Relaxed structures: ZrPd9Sb2

One point defect at a time was put into ZrPd9Sb2: Pd vacancy (site 4 of 4); O interstitial. The perfect cell has 24 atoms. Its lattice was held, and the atoms relaxed.

ZrPd9Sb2 (P4/mmm), relaxed in vdW-DF3-opt1 (Quantum ESPRESSO):
{"group": "P4/mmm", "cell": {"a": 4.005, "c": 12.027}, "sites": [["Pd", "1c", 0.5, 0.5, 0], ["Pd", "2e", 0, 0.5, 0.5], ["Pd", "2h", 0.5, 0.5, 0.3327], ["Pd", "4i", 0, 0.5, 0.1628], ["Sb", "2g", 0, 0, 0.3343], ["Zr", "1a", 0, 0, 0]]}

A neutral Pd vacancy (site 4 of 4) in ZrPd9Sb2 (P4/mmm), 24-atom cell, relaxed in r2SCAN (our DFT code):
23
Lattice="-4.015 4.015 0 -4.015 -4.015 0 0 -4.015 12.0368" pbc="T T T"
Zr -4.015 -3.989 0.037
Pd -6.005 -2.007 0.027
Pd -2.025 -2.007 0.027
Zr -4.015 -0.026 0.037
Pd -6.022 0 1.966
Pd -2.007 0 1.966
Pd -4.015 2.007 1.983
Sb -4.015 -4.003 3.988
Pd -5.919 -2.007 3.967
Pd -2.111 -2.007 3.967
Sb -4.015 -0.012 3.988
Pd -4.015 2.007 5.922
Pd -6.022 0 5.992
Pd -2.007 0 5.992
Pd -4.015 -2.007 6.075
Sb -4.015 -4.021 7.99
Pd -6.063 -2.007 8.035
Pd -1.967 -2.007 8.035
Sb -4.015 0.006 7.99
Pd -4.015 -6.022 10.117
Pd -6.022 -4.015 10.098
Pd -2.007 -4.015 10.098
Pd -4.015 -2.007 10.098

A neutral Pd vacancy (site 4 of 4) in ZrPd9Sb2 (P4/mmm), 24-atom cell, relaxed in PBEsol (our DFT code):
23
Lattice="-3.9843 3.9843 0 -3.9843 -3.9843 0 0 -3.9843 11.9392" pbc="T T T"
Zr -3.984 -3.952 0.041
Pd -5.966 -1.992 0.02
Pd -2.003 -1.992 0.02
Zr -3.984 -0.032 0.041
Pd -5.976 0 1.958
Pd -1.992 0 1.958
Pd -3.984 1.992 1.962
Sb -3.984 -3.964 3.945
Pd -5.906 -1.992 3.949
Pd -2.063 -1.992 3.949
Sb -3.984 -0.02 3.945
Pd -5.976 0 5.946
Pd -1.992 0 5.946
Pd -3.984 1.992 5.902
Pd -3.984 -1.992 6.006
Sb -3.984 -3.987 7.938
Sb -3.984 0.003 7.938
Pd -6.003 -1.992 7.963
Pd -1.966 -1.992 7.963
Pd -3.984 -5.976 10.021
Pd -5.976 -3.984 10.008
Pd -1.992 -3.984 10.008
Pd -3.984 -1.992 10.009

A neutral Pd vacancy (site 4 of 4) in ZrPd9Sb2 (P4/mmm), 24-atom cell, relaxed in vdW-DF3-opt1 (Quantum ESPRESSO):
23
Lattice="-4.0051 4.0051 0 -4.0051 -4.0051 0 0 -4.0051 12.0266" pbc="T T T"
Zr -4.005 -3.98 0.036
Pd -5.982 -2.003 0.029
Pd -2.028 -2.003 0.029
Zr -4.005 -0.025 0.036
Pd -6.008 0 1.961
Pd -2.003 0 1.961
Pd -4.005 2.003 1.96
Sb -4.005 -3.978 3.97
Pd -5.944 -2.003 3.971
Pd -2.066 -2.003 3.971
Sb -4.005 -0.027 3.97
Pd -4.005 2.003 5.947
Pd -4.005 -2.003 6.044
Pd -6.008 0 5.989
Pd -2.003 0 5.989
Sb -4.005 -4.011 7.991
Pd -6.027 -2.003 8.03
Pd -1.984 -2.003 8.03
Sb -4.005 0.006 7.991
Pd -4.005 -6.008 10.1
Pd -6.008 -4.005 10.094
Pd -2.003 -4.005 10.094
Pd -4.005 -2.003 10.104

A neutral O interstitial in ZrPd9Sb2 (P4/mmm), 24-atom cell, relaxed in r2SCAN (our DFT code):
{"group": "Fmmm", "cell": {"a": 8.03, "b": 8.03, "c": 24.074}, "sites": [["O", "4a", 0, 0, 0], ["Pd", "8f", 0.25, 0.25, 0.25], ["Pd", "8h", 0, 0.2257, 0.5], ["Pd", "8i", 0, 0, 0.0965], ["Pd", "8i", 0, 0, 0.2422], ["Pd", "8i", 0, 0, 0.4169], ["Pd", "16j", 0.25, 0.25, 0.083], ["Pd", "16m", 0, 0.2283, 0.3306], ["Sb", "16n", 0.2486, 0, 0.3322], ["Zr", "8g", 0.2457, 0, 0.5]]}

A neutral O interstitial in ZrPd9Sb2 (P4/mmm), 24-atom cell, relaxed in PBEsol (our DFT code):
{"group": "Fmmm", "cell": {"a": 7.969, "b": 7.969, "c": 23.878}, "sites": [["O", "4a", 0, 0, 0], ["Pd", "8f", 0.25, 0.25, 0.25], ["Pd", "8h", 0, 0.2269, 0.5], ["Pd", "8i", 0, 0, 0.0954], ["Pd", "8i", 0, 0, 0.2433], ["Pd", "8i", 0, 0, 0.4166], ["Pd", "16j", 0.25, 0.25, 0.0833], ["Pd", "16m", 0, 0.2308, 0.3305], ["Sb", "16n", 0.2491, 0, 0.3325], ["Zr", "8g", 0.2447, 0, 0.5]]}

A neutral O interstitial in ZrPd9Sb2 (P4/mmm), 24-atom cell, relaxed in vdW-DF3-opt1 (Quantum ESPRESSO):
{"group": "Fmmm", "cell": {"a": 8.01, "b": 8.01, "c": 24.053}, "sites": [["O", "4a", 0, 0, 0], ["Pd", "8f", 0.25, 0.25, 0.25], ["Pd", "8h", 0, 0.2259, 0.5], ["Pd", "8i", 0, 0, 0.0955], ["Pd", "8i", 0, 0, 0.2432], ["Pd", "8i", 0, 0, 0.4168], ["Pd", "16j", 0.25, 0.25, 0.0826], ["Pd", "16m", 0, 0.2305, 0.3307], ["Sb", "16n", 0.2492, 0, 0.3325], ["Zr", "8g", 0.2452, 0, 0.5]]}
